Relaxed structures: MgSO4

A uniaxial stress strained MgSO4 along [010]. Positive strain is tensile. The atoms and the rest of the lattice relaxed, so that the only stress is the imposed one.

MgSO4 (Cmcm), -0.75% uniaxial strain along [010], relaxed in r2SCAN (VASP):
{"group": "Cmcm", "cell": {"a": 5.179, "b": 7.816, "c": 6.435}, "sites": [["Mg", "4a", 0, 0, 0], ["O", "8f", 0, 0.2504, 0.0618], ["O", "8g", 0.2346, 0.4641, 0.25], ["S", "4c", 0, 0.3525, 0.25]]}

MgSO4 (Cmcm), -0.75% uniaxial strain along [010], relaxed in PBEsol (VASP):
{"group": "Cmcm", "cell": {"a": 5.18, "b": 7.85, "c": 6.489}, "sites": [["Mg", "4a", 0, 0, 0], ["O", "8f", 0, 0.2501, 0.0617], ["O", "8g", 0.2358, 0.464, 0.25], ["S", "4c", 0, 0.352, 0.25]]}

MgSO4 (Cmcm), -1.5% uniaxial strain along [010], relaxed in r2SCAN (VASP):
{"group": "Cmcm", "cell": {"a": 5.186, "b": 7.757, "c": 6.445}, "sites": [["Mg", "4a", 0, 0, 0], ["O", "8f", 0, 0.2516, 0.0618], ["O", "8g", 0.2347, 0.466, 0.25], ["S", "4c", 0, 0.3541, 0.25]]}

MgSO4 (Cmcm), -1.5% uniaxial strain along [010], relaxed in PBEsol (VASP):
{"group": "Cmcm", "cell": {"a": 5.187, "b": 7.791, "c": 6.499}, "sites": [["Mg", "4a", 0, 0, 0], ["O", "8f", 0, 0.2513, 0.0617], ["O", "8g", 0.2359, 0.4659, 0.25], ["S", "4c", 0, 0.3536, 0.25]]}

MgSO4 (Cmcm), -2.25% uniaxial strain along [010], relaxed in r2SCAN (VASP):
{"group": "Cmcm", "cell": {"a": 5.193, "b": 7.698, "c": 6.456}, "sites": [["Mg", "4a", 0, 0, 0], ["O", "8f", 0, 0.2528, 0.0618], ["O", "8g", 0.2348, 0.4679, 0.25], ["S", "4c", 0, 0.3557, 0.25]]}

MgSO4 (Cmcm), -2.25% uniaxial strain along [010], relaxed in PBEsol (VASP):
{"group": "Cmcm", "cell": {"a": 5.194, "b": 7.732, "c": 6.51}, "sites": [["Mg", "4a", 0, 0, 0], ["O", "8f", 0, 0.2526, 0.0617], ["O", "8g", 0.236, 0.4679, 0.25], ["S", "4c", 0, 0.3552, 0.25]]}

MgSO4 (Cmcm), -2.25% uniaxial strain along [010], other dimensions held, relaxed in r2SCAN (VASP):
{"group": "Cmcm", "cell": {"a": 5.171, "b": 7.698, "c": 6.426}, "sites": [["Mg", "4a", 0, 0, 0], ["O", "8f", 0, 0.253, 0.061], ["O", "8g", 0.2352, 0.4683, 0.25], ["S", "4c", 0, 0.3558, 0.25]]}

MgSO4 (Cmcm), -2.25% uniaxial strain along [010], other dimensions held, relaxed in PBEsol (VASP):
{"group": "Cmcm", "cell": {"a": 5.172, "b": 7.732, "c": 6.48}, "sites": [["Mg", "4a", 0, 0, 0], ["O", "8f", 0, 0.2528, 0.0609], ["O", "8g", 0.2365, 0.4683, 0.25], ["S", "4c", 0, 0.3553, 0.25]]}
